Relaxed structures: VSn4S9Se

Biaxial strain was applied to VSn4S9Se in the (0001) plane. Positive strain is tensile. The atoms and the rest of the lattice relaxed, so that the only stress is the imposed one.

VSn4S9Se (P3m1), -2.4% biaxial strain in the (0001) plane, spin-polarized, relaxed in PBE+D3(BJ) (VASP):
{"group": "P3m1", "cell": {"a": 3.522, "c": 29.39}, "sites": [["S", "1a", 0, 0, 0.1489], ["S", "1a", 0, 0, 0.3523], ["S", "1a", 0, 0, 0.7423], ["S", "1a", 0, 0, 0.9456], ["S", "1c", "2/3", "1/3", 0.0496], ["S", "1c", "2/3", "1/3", 0.253], ["S", "1c", "2/3", "1/3", 0.4564], ["S", "1c", "2/3", "1/3", 0.6487], ["S", "1c", "2/3", "1/3", 0.8463], ["Se", "1a", 0, 0, 0.5537], ["Sn", "1b", "1/3", "2/3", 0.2009], ["Sn", "1b", "1/3", "2/3", 0.4043], ["Sn", "1b", "1/3", "2/3", 0.7942], ["Sn", "1b", "1/3", "2/3", 0.9975], ["V", "1b", "1/3", "2/3", 0.6063]]}

VSn4S9Se (P3m1), -1.2% biaxial strain in the (0001) plane, spin-polarized, relaxed in PBE+D3(BJ) (VASP):
{"group": "P3m1", "cell": {"a": 3.565, "c": 29.133}, "sites": [["S", "1a", 0, 0, 0.1493], ["S", "1a", 0, 0, 0.3527], ["S", "1a", 0, 0, 0.742], ["S", "1a", 0, 0, 0.9456], ["S", "1c", "2/3", "1/3", 0.0495], ["S", "1c", "2/3", "1/3", 0.2532], ["S", "1c", "2/3", "1/3", 0.4567], ["S", "1c", "2/3", "1/3", 0.648], ["S", "1c", "2/3", "1/3", 0.8459], ["Se", "1a", 0, 0, 0.5535], ["Sn", "1b", "1/3", "2/3", 0.2012], ["Sn", "1b", "1/3", "2/3", 0.4047], ["Sn", "1b", "1/3", "2/3", 0.7939], ["Sn", "1b", "1/3", "2/3", 0.9975], ["V", "1b", "1/3", "2/3", 0.6061]]}

VSn4S9Se (P3m1), +1.2% biaxial strain in the (0001) plane, spin-polarized, relaxed in PBE+D3(BJ) (VASP):
{"group": "P3m1", "cell": {"a": 3.652, "c": 28.466}, "sites": [["S", "1a", 0, 0, 0.1497], ["S", "1a", 0, 0, 0.354], ["S", "1a", 0, 0, 0.7412], ["S", "1a", 0, 0, 0.9453], ["S", "1c", "2/3", "1/3", 0.0495], ["S", "1c", "2/3", "1/3", 0.254], ["S", "1c", "2/3", "1/3", 0.4583], ["S", "1c", "2/3", "1/3", 0.6462], ["S", "1c", "2/3", "1/3", 0.8454], ["Se", "1a", 0, 0, 0.5527], ["Sn", "1b", "1/3", "2/3", 0.2018], ["Sn", "1b", "1/3", "2/3", 0.4061], ["Sn", "1b", "1/3", "2/3", 0.7933], ["Sn", "1b", "1/3", "2/3", 0.9974], ["V", "1b", "1/3", "2/3", 0.6052]]}

VSn4S9Se (P3m1), +2.4% biaxial strain in the (0001) plane, spin-polarized, relaxed in PBE+D3(BJ) (VASP):
{"group": "P3m1", "cell": {"a": 3.695, "c": 28.083}, "sites": [["S", "1a", 0, 0, 0.15], ["S", "1a", 0, 0, 0.3545], ["S", "1a", 0, 0, 0.7406], ["S", "1a", 0, 0, 0.9452], ["S", "1c", "2/3", "1/3", 0.0498], ["S", "1c", "2/3", "1/3", 0.2546], ["S", "1c", "2/3", "1/3", 0.4592], ["S", "1c", "2/3", "1/3", 0.6448], ["S", "1c", "2/3", "1/3", 0.8452], ["Se", "1a", 0, 0, 0.5521], ["Sn", "1b", "1/3", "2/3", 0.2023], ["Sn", "1b", "1/3", "2/3", 0.4068], ["Sn", "1b", "1/3", "2/3", 0.7929], ["Sn", "1b", "1/3", "2/3", 0.9975], ["V", "1b", "1/3", "2/3", 0.6045]]}

VSn4S9Se (P3m1), +2.4% biaxial strain in the (0001) plane, other dimensions held, spin-polarized, relaxed in PBE+D3(BJ) (VASP):
{"group": "P3m1", "cell": {"a": 3.695, "c": 28.83}, "sites": [["S", "1a", 0, 0, 0.1517], ["S", "1a", 0, 0, 0.3568], ["S", "1a", 0, 0, 0.7407], ["S", "1a", 0, 0, 0.9458], ["S", "1c", "2/3", "1/3", 0.048], ["S", "1c", "2/3", "1/3", 0.2538], ["S", "1c", "2/3", "1/3", 0.4591], ["S", "1c", "2/3", "1/3", 0.6441], ["S", "1c", "2/3", "1/3", 0.8428], ["Se", "1a", 0, 0, 0.5533], ["Sn", "1b", "1/3", "2/3", 0.2027], ["Sn", "1b", "1/3", "2/3", 0.4079], ["Sn", "1b", "1/3", "2/3", 0.7917], ["Sn", "1b", "1/3", "2/3", 0.9969], ["V", "1b", "1/3", "2/3", 0.6047]]}
